Relaxed structures: TaRu2

Hydrostatic pressure was applied to TaRu2. The atoms and the lattice relaxed at each pressure.

TaRu2 (P6422), unstable to distortion according to a learned potential, relaxed in PBEsol (VASP):
{"group": "P6_422", "cell": {"a": 4.792, "c": 6.787}, "sites": [["Ru", "6j", 0.1717, 0.3434, 0.5], ["Ta", "3d", 0, 0.5, "5/6"]]}

TaRu2 (P6422), at 2 GPa, relaxed in r2SCAN (VASP):
{"group": "P6_422", "cell": {"a": 4.814, "c": 6.798}, "sites": [["Ru", "6j", 0.1723, 0.3446, 0.5], ["Ta", "3d", 0, 0.5, "5/6"]]}

TaRu2 (P6422), at 2 GPa, relaxed in PBEsol (VASP):
{"group": "P6_422", "cell": {"a": 4.78, "c": 6.773}, "sites": [["Ru", "6j", 0.1715, 0.3431, 0.5], ["Ta", "3d", 0, 0.5, "5/6"]]}

TaRu2 (P6422), at 4 GPa, relaxed in r2SCAN (VASP):
{"group": "P6_422", "cell": {"a": 4.802, "c": 6.785}, "sites": [["Ru", "6j", 0.1721, 0.3441, 0.5], ["Ta", "3d", 0, 0.5, "5/6"]]}

TaRu2 (P6422), at 4 GPa, relaxed in PBEsol (VASP):
{"group": "P6_422", "cell": {"a": 4.768, "c": 6.761}, "sites": [["Ru", "6j", 0.1713, 0.3427, 0.5], ["Ta", "3d", 0, 0.5, "5/6"]]}

TaRu2 (P6422), at 6 GPa, relaxed in r2SCAN (VASP):
{"group": "P6_422", "cell": {"a": 4.79, "c": 6.773}, "sites": [["Ru", "6j", 0.1718, 0.3437, 0.5], ["Ta", "3d", 0, 0.5, "5/6"]]}

TaRu2 (P6422), at 6 GPa, relaxed in PBEsol (VASP):
{"group": "P6_422", "cell": {"a": 4.756, "c": 6.748}, "sites": [["Ru", "6j", 0.1712, 0.3423, 0.5], ["Ta", "3d", 0, 0.5, "5/6"]]}
